Relaxed structures: SnO2

Biaxial strain was applied to SnO2 in the (100) plane. Positive strain is tensile. The atoms and the rest of the lattice relaxed, so that the only stress is the imposed one.

SnO2 (P42/mnm), relaxed in LDA (SIESTA):
{"group": "P4_2/mnm", "cell": {"a": 4.753, "c": 3.238}, "sites": [["O", "4f", 0.193, 0.8069, 0.5], ["Sn", "2a", 0, 0, 0]]}

SnO2 (P42/mnm), -0.75% biaxial strain in the (100) plane, relaxed in HSE06 (VASP):
{"group": "Pnnm", "cell": {"a": 4.724, "b": 4.805, "c": 3.169}, "sites": [["O", "4g", 0.1965, 0.8081, 0.5], ["Sn", "2a", 0, 0, 0]]}

SnO2 (P42/mnm), -0.75% biaxial strain in the (100) plane, relaxed in PBEsol (Quantum ESPRESSO):
{"group": "Pnnm", "cell": {"a": 4.735, "b": 4.818, "c": 3.189}, "sites": [["O", "4g", 0.1972, 0.8091, 0.5], ["Sn", "2a", 0, 0, 0]]}

SnO2 (P42/mnm), -0.75% biaxial strain in the (100) plane, relaxed in LDA (SIESTA):
{"group": "Pnnm", "cell": {"a": 4.717, "b": 4.804, "c": 3.213}, "sites": [["O", "4g", 0.1986, 0.8118, 0.5], ["Sn", "2a", 0, 0, 0]]}

SnO2 (P42/mnm), -1.5% biaxial strain in the (100) plane, relaxed in r2SCAN (VASP):
{"group": "Pnnm", "cell": {"a": 4.695, "b": 4.858, "c": 3.16}, "sites": [["O", "4g", 0.2014, 0.8115, 0.5], ["Sn", "2a", 0, 0, 0]]}

SnO2 (P42/mnm), -1.5% biaxial strain in the (100) plane, relaxed in LDA (SIESTA):
{"group": "Pnnm", "cell": {"a": 4.682, "b": 4.852, "c": 3.189}, "sites": [["O", "4g", 0.2091, 0.8211, 0.5], ["Sn", "2a", 0, 0, 0]]}

SnO2 (P42/mnm), -2.25% biaxial strain in the (100) plane, relaxed in HSE06 (VASP):
{"group": "Pnnm", "cell": {"a": 4.652, "b": 4.896, "c": 3.121}, "sites": [["O", "4g", 0.2034, 0.8131, 0.5], ["Sn", "2a", 0, 0, 0]]}

SnO2 (P42/mnm), -2.25% biaxial strain in the (100) plane, relaxed in PBEsol (Quantum ESPRESSO):
{"group": "Pnnm", "cell": {"a": 4.663, "b": 4.913, "c": 3.141}, "sites": [["O", "4g", 0.2066, 0.8163, 0.5], ["Sn", "2a", 0, 0, 0]]}

SnO2 (P42/mnm), -2.25% biaxial strain in the (100) plane, relaxed in r2SCAN (VASP):
{"group": "Pnnm", "cell": {"a": 4.659, "b": 4.904, "c": 3.136}, "sites": [["O", "4g", 0.2052, 0.8142, 0.5], ["Sn", "2a", 0, 0, 0]]}

SnO2 (P42/mnm), -2.25% biaxial strain in the (100) plane, relaxed in LDA (SIESTA):
{"group": "Pnnm", "cell": {"a": 4.646, "b": 4.895, "c": 3.165}, "sites": [["O", "4g", 0.2157, 0.8259, 0.5], ["Sn", "2a", 0, 0, 0]]}

SnO2 (P42/mnm), -2.25% biaxial strain in the (100) plane, other dimensions held, relaxed in HSE06 (VASP):
{"group": "Pnnm", "cell": {"a": 4.652, "b": 4.76, "c": 3.121}, "sites": [["O", "4g", 0.2021, 0.8113, 0.5], ["Sn", "2a", 0, 0, 0]]}

SnO2 (P42/mnm), -2.25% biaxial strain in the (100) plane, other dimensions held, relaxed in PBEsol (Quantum ESPRESSO):
{"group": "Pnnm", "cell": {"a": 4.663, "b": 4.771, "c": 3.141}, "sites": [["O", "4g", 0.2079, 0.8174, 0.5], ["Sn", "2a", 0, 0, 0]]}

SnO2 (P42/mnm), -2.25% biaxial strain in the (100) plane, other dimensions held, relaxed in r2SCAN (VASP):
{"group": "Pnnm", "cell": {"a": 4.659, "b": 4.766, "c": 3.136}, "sites": [["O", "4g", 0.2049, 0.8137, 0.5], ["Sn", "2a", 0, 0, 0]]}

SnO2 (P42/mnm), -2.25% biaxial strain in the (100) plane, other dimensions held, relaxed in LDA (SIESTA):
{"group": "Pnnm", "cell": {"a": 4.646, "b": 4.753, "c": 3.165}, "sites": [["O", "4g", 0.2245, 0.8357, 0.5], ["Sn", "2a", 0, 0, 0]]}
